Trigonal MoRu6Co3 from first principles

The starting structure is that of Ru (P6_3/mmc), with 3/10 of the Ru replaced by Co and 1/10 of the Ru replaced by Mo in one ordered arrangement.

The geometry is from PBEsol (our DFT code, 420 eV cutoff) under symmetry constraints. Single-point runs followed with r2SCAN (Quantum ESPRESSO). Values from the machine-learned potential PET-OMat-S follow a separate relaxation.

Computing times, on virtual CPUs of a shared AMD EPYC server
Method | k-points | One run
PBEsol (our DFT code) | 14×14×2 | 2.1 min on 2 CPUs
r2SCAN (Quantum ESPRESSO) | 14×14×2 | not given
OFR2 (VASP) | 14×14×2 | not given
HSE06 (our DFT code) | 13×13×2 | 73 s on 16 CPUs
PET-OMat-S | n/a | under 1 s on 1 CPU
PBEsol+DMFT (w2dynamics) | 18×18×2 | not given
One run is the wall time to compute the 10-atom cell from scratch, at fixed geometry with those k-points, plus any analysis of its bands, orbitals and charges, which differs between methods. DMFT's k-points and times are for primitive cells, which can have fewer atoms, and one run covers its bands and all the iterations of its loop.

The density of states is a broadened average over interpolated bands, and can be 20% or more from the value at the Fermi level itself. The spins were started parallel, and another order may lie lower.

data_MoRu6Co3
_symmetry_space_group_name_H-M 'P3m1'
_symmetry_Int_Tables_number 156
_cell_length_a 2.666
_cell_length_b 2.666
_cell_length_c 20.696
_cell_angle_alpha 90
_cell_angle_beta 90
_cell_angle_gamma 120
loop_
_atom_site_label
_atom_site_fract_x
_atom_site_fract_y
_atom_site_fract_z
Co1 0.6667 0.3333 0.1555
Co2 0.3333 0.6667 0.2463
Co3 0.3333 0.6667 0.8509
Mo1 0.3333 0.6667 0.0549
Ru1 0.6667 0.3333 0.3433
Ru2 0.3333 0.6667 0.4451
Ru3 0.6667 0.3333 0.5486
Ru4 0.3333 0.6667 0.6522
Ru5 0.6667 0.3333 0.7541
Ru6 0.6667 0.3333 0.9492

At 0 K, PBEsol finds no imaginary vibration at the zone centre. In PBEsol it is unstable against its elements.

Formation energy (eV/atom): PBEsol gives 0.105, PET-OMat-S gives 0.099
Bulk modulus (GPa): PET-OMat-S gives 240
Density of states within 0.4 eV of E_F (states/eV per atom): PBEsol gives 1.03, r2SCAN gives 0.90

The hybrid HSE06 in our DFT code disagrees on the density of states within 0.4 eV of E_F, giving 0.60 states/eV per atom. The hybrid HISS in our DFT code has no result, as its electronic state failed the program's own checks.